Relaxed structures: Mg3Ru3Ga2B

In Mg3Ru3Ga2B, one Mg atom in 9 was replaced by Mn or Pb. All runs used one cell of 27 atoms, in which the atoms and the lattice relaxed.

Mg3Ru3Ga2B (started in P31m), relaxed in HSE06:
{"group": "P-62m", "cell": {"a": 6.787, "c": 3.108}, "sites": [["B", "1a", 0, 0, 0], ["Ga", "2d", "1/3", "2/3", 0.5], ["Mg", "3f", 0, 0.6314, 0], ["Ru", "3g", 0, 0.2491, 0.5]]}

Mg3Ru3Ga2B (started in P31m), relaxed in HISS:
{"group": "P-62m", "cell": {"a": 6.76, "c": 3.097}, "sites": [["B", "1b", 0, 0, 0.5], ["Ga", "2c", "1/3", "2/3", 0], ["Mg", "3g", 0, 0.3683, 0.5], ["Ru", "3f", 0, 0.7511, 0]]}

Mn substituting for Mg in Mg3Ru3Ga2B (P31m), 1 in 9, spin-polarized, relaxed in r2SCAN:
27
Lattice="-6.8129 0 -3.0917 3.4064 5.8746 -3.0916 3.4064 -5.8746 -3.0916" pbc="T T T"
Ru 0.854 -1.441 -7.699
Ru 0.854 1.441 -7.699
Mg -1.28 -2.198 -6.185
B 0.003 0 -6.179
Mn 2.494 0 -6.182
Mg -1.28 2.198 -6.185
Ga 3.42 -1.918 -4.728
Ru 0.852 -1.443 -4.653
Ru 5.122 0 -4.687
Ru 0.852 1.443 -4.653
Ga 3.42 1.918 -4.728
Ga -0.016 -3.939 -4.558
Ga -3.404 -1.943 -4.627
Ru -1.693 0 -4.64
Ga -3.404 1.943 -4.627
Ga -0.016 3.939 -4.558
Mg 2.185 -3.642 -3.112
Mg -1.298 -2.154 -3.069
Mg -4.282 0 -3.072
B 0.002 0 -3.091
Mg 2.546 0 -3.113
Mg -1.298 2.154 -3.069
Mg 2.185 3.642 -3.112
Ru 0.848 -1.459 -1.563
Ru 0.848 1.459 -1.563
Ru -1.708 0 -1.487
B 0.005 0 -0.005

Mn substituting for Mg in Mg3Ru3Ga2B (P31m), 1 in 9, spin-polarized, relaxed in PBEsol:
27
Lattice="-6.8183 0 -3.0577 3.4088 5.8566 -3.057 3.4088 -5.8566 -3.057" pbc="T T T"
Ru 0.856 -1.419 -7.603
Ru 0.856 1.419 -7.603
Mg -1.289 -2.21 -6.116
B -0.013 0 -6.109
Mn 2.434 0 -6.112
Mg -1.289 2.21 -6.116
Ga 3.428 -1.885 -4.719
Ga 3.428 1.885 -4.719
Ga -3.399 -1.933 -4.572
Ru 0.853 -1.423 -4.607
Ru -1.686 0 -4.588
Ru 5.147 0 -4.642
Ru 0.853 1.423 -4.607
Ga -3.399 1.933 -4.572
Ga -0.018 -3.948 -4.47
Ga -0.018 3.948 -4.47
Mg 2.202 -3.603 -3.086
B -0.007 0 -3.052
Mg 2.564 0 -3.082
Mg 2.202 3.603 -3.086
Mg -1.313 -2.148 -3.026
Mg -4.273 0 -3.036
Mg -1.313 2.148 -3.026
Ru 0.847 -1.45 -1.552
Ru 0.847 1.45 -1.552
Ru -1.699 0 -1.453
B 0.011 0 -0.011

Mn substituting for Mg in Mg3Ru3Ga2B (P31m), 1 in 9, spin-polarized, relaxed in HSE06:
27
Lattice="-6.7957 0 -3.0952 3.397 5.868 -3.0934 3.397 -5.868 -3.0934" pbc="T T T"
Ru 0.848 -1.449 -7.717
Ru 0.848 1.449 -7.717
Mg -1.261 -2.17 -6.19
B 0.009 0 -6.185
Mn 2.511 0 -6.186
Mg -1.261 2.17 -6.19
Ga 3.405 -1.933 -4.691
Ru 0.847 -1.449 -4.65
Ru 5.104 0 -4.673
Ru 0.847 1.449 -4.65
Ga 3.405 1.933 -4.691
Ga -0.013 -3.925 -4.594
Ga -3.398 -1.947 -4.636
Ru -1.693 0 -4.642
Ga -3.398 1.947 -4.636
Ga -0.013 3.925 -4.594
Mg 2.169 -3.675 -3.105
Mg -1.274 -2.147 -3.081
Mg -4.294 0 -3.085
B -0.001 0 -3.094
Mg 2.51 0 -3.105
Mg -1.274 2.147 -3.081
Mg 2.169 3.675 -3.105
Ru 0.842 -1.459 -1.557
Ru 0.842 1.459 -1.557
Ru -1.699 0 -1.513
B -0.001 0 -0.004

Mn substituting for Mg in Mg3Ru3Ga2B (P31m), 1 in 9, spin-polarized, relaxed in HISS:
27
Lattice="-6.769 0 -3.0886 3.3837 5.8482 -3.0867 3.3837 -5.8482 -3.0867" pbc="T T T"
Ru 0.844 -1.446 -7.706
Ru 0.844 1.446 -7.706
Mg -1.254 -2.16 -6.177
B 0.013 0 -6.171
Mn 2.511 0 -6.174
Mg -1.254 2.16 -6.177
Ga 3.389 -1.93 -4.67
Ru 5.086 0 -4.657
Ga 3.389 1.93 -4.67
Ga -0.013 -3.907 -4.592
Ga -3.386 -1.942 -4.63
Ru 0.841 -1.448 -4.639
Ru -1.685 0 -4.633
Ru 0.841 1.448 -4.639
Ga -3.386 1.942 -4.63
Ga -0.013 3.907 -4.592
Mg 2.154 -3.669 -3.096
Mg -1.265 -2.139 -3.076
Mg -4.275 0 -3.08
B 0 0 -3.086
Mg 2.492 0 -3.097
Mg -1.265 2.139 -3.076
Mg 2.154 3.669 -3.096
Ru 0.838 -1.453 -1.549
Ru -1.693 0 -1.513
Ru 0.838 1.453 -1.549
B 0 0 -0.004

Pb substituting for Mg in Mg3Ru3Ga2B (P31m), 1 in 9, relaxed in r2SCAN:
27
Lattice="-6.8218 0 -3.1274 3.4119 5.96 -3.1296 3.4119 -5.96 -3.1296" pbc="T T T"
Ru 0.85 -1.46 -7.826
Ru 0.85 1.46 -7.826
Mg -1.267 -2.16 -6.262
B -0.111 0 -6.251
Pb 2.677 0 -6.277
Mg -1.267 2.16 -6.262
Ga 0.034 -3.881 -4.845
Ga 0.034 3.881 -4.845
Ga -3.416 -2.025 -4.681
Ru 0.87 -1.451 -4.705
Ru -1.704 0 -4.682
Ru 5.099 0 -4.695
Ru 0.87 1.451 -4.705
Ga -3.416 2.025 -4.681
Ga 3.388 -2.084 -4.557
Ga 3.388 2.084 -4.557
Mg -1.202 -2.202 -3.162
Mg -4.289 0 -3.171
Mg -1.202 2.202 -3.162
Mg 2.086 -3.788 -3.093
B -6.808 0 -3.129
B 0.01 0 -3.128
Mg 2.541 0 -3.069
Mg 2.086 3.788 -3.093
Ru 0.823 -1.462 -1.551
Ru -1.721 0 -1.568
Ru 0.823 1.462 -1.551

Pb substituting for Mg in Mg3Ru3Ga2B (P31m), 1 in 9, relaxed in PBEsol:
27
Lattice="-6.8053 0 -3.1084 3.4036 5.946 -3.1105 3.4036 -5.946 -3.1105" pbc="T T T"
Ru 0.845 -1.452 -7.778
Ru 0.845 1.452 -7.778
Mg -1.266 -2.157 -6.223
B -0.102 0 -6.214
Pb 2.673 0 -6.239
Mg -1.266 2.157 -6.223
Ga 0.035 -3.873 -4.815
Ga 0.035 3.873 -4.815
Ga -3.409 -2.02 -4.651
Ru 0.866 -1.442 -4.678
Ru 5.089 0 -4.669
Ru 0.866 1.442 -4.678
Ga -3.409 2.02 -4.651
Ru -1.695 0 -4.649
Ga 3.38 -2.079 -4.531
Ga 3.38 2.079 -4.531
Mg -4.273 0 -3.15
Mg 2.077 -3.774 -3.075
Mg -1.202 -2.207 -3.143
B -6.797 0 -3.109
B 0.008 0 -3.11
Mg 2.541 0 -3.052
Mg -1.202 2.207 -3.143
Mg 2.077 3.774 -3.075
Ru -1.711 0 -1.561
Ru 0.82 -1.455 -1.54
Ru 0.82 1.455 -1.54

Pb substituting for Mg in Mg3Ru3Ga2B (P31m), 1 in 9, relaxed in HSE06:
27
Lattice="-6.8037 0 -3.1089 3.4028 5.9655 -3.1111 3.4028 -5.9655 -3.1111" pbc="T T T"
Ru 0.848 -1.454 -7.776
Ru 0.848 1.454 -7.776
Mg -1.256 -2.145 -6.228
B -0.102 0 -6.214
Pb 2.666 0 -6.237
Mg -1.256 2.145 -6.228
Ga 0.024 -3.876 -4.801
Ga 0.024 3.876 -4.801
Ga -3.409 -2.03 -4.654
Ru 0.866 -1.447 -4.678
Ru -1.701 0 -4.662
Ru 5.089 0 -4.672
Ru 0.866 1.447 -4.678
Ga -3.409 2.03 -4.654
Ga 3.377 -2.09 -4.543
Ga 3.377 2.09 -4.543
Mg -4.286 0 -3.15
Mg 2.097 -3.809 -3.075
Mg -1.199 -2.178 -3.14
B -6.788 0 -3.11
B 0.011 0 -3.11
Mg 2.524 0 -3.054
Mg -1.199 2.178 -3.14
Mg 2.097 3.809 -3.075
Ru 0.818 -1.457 -1.544
Ru -1.719 0 -1.55
Ru 0.818 1.457 -1.544

Pb substituting for Mg in Mg3Ru3Ga2B (P31m), 1 in 9, relaxed in HISS:
27
Lattice="-6.7768 0 -3.0943 3.3895 5.9458 -3.0967 3.3895 -5.9458 -3.0967" pbc="T T T"
Ru 0.846 -1.448 -7.738
Ru 0.846 1.448 -7.738
Mg -1.249 -2.14 -6.201
B -0.102 0 -6.184
Pb 2.656 0 -6.207
Mg -1.249 2.14 -6.201
Ga 0.018 -3.862 -4.774
Ga 0.018 3.862 -4.774
Ru 0.863 -1.442 -4.653
Ru 5.071 0 -4.652
Ru 0.863 1.442 -4.653
Ga -3.395 -2.024 -4.634
Ru -1.695 0 -4.646
Ga -3.395 2.024 -4.634
Ga 3.365 -2.08 -4.525
Ga 3.365 2.08 -4.525
Mg 2.093 -3.795 -3.062
Mg -1.199 -2.166 -3.124
B -6.759 0 -3.097
Mg -4.27 0 -3.136
B 0.01 0 -3.095
Mg -1.199 2.166 -3.124
Mg 2.093 3.795 -3.062
Mg 2.515 0 -3.04
Ru 0.814 -1.451 -1.54
Ru -1.713 0 -1.536
Ru 0.814 1.451 -1.54
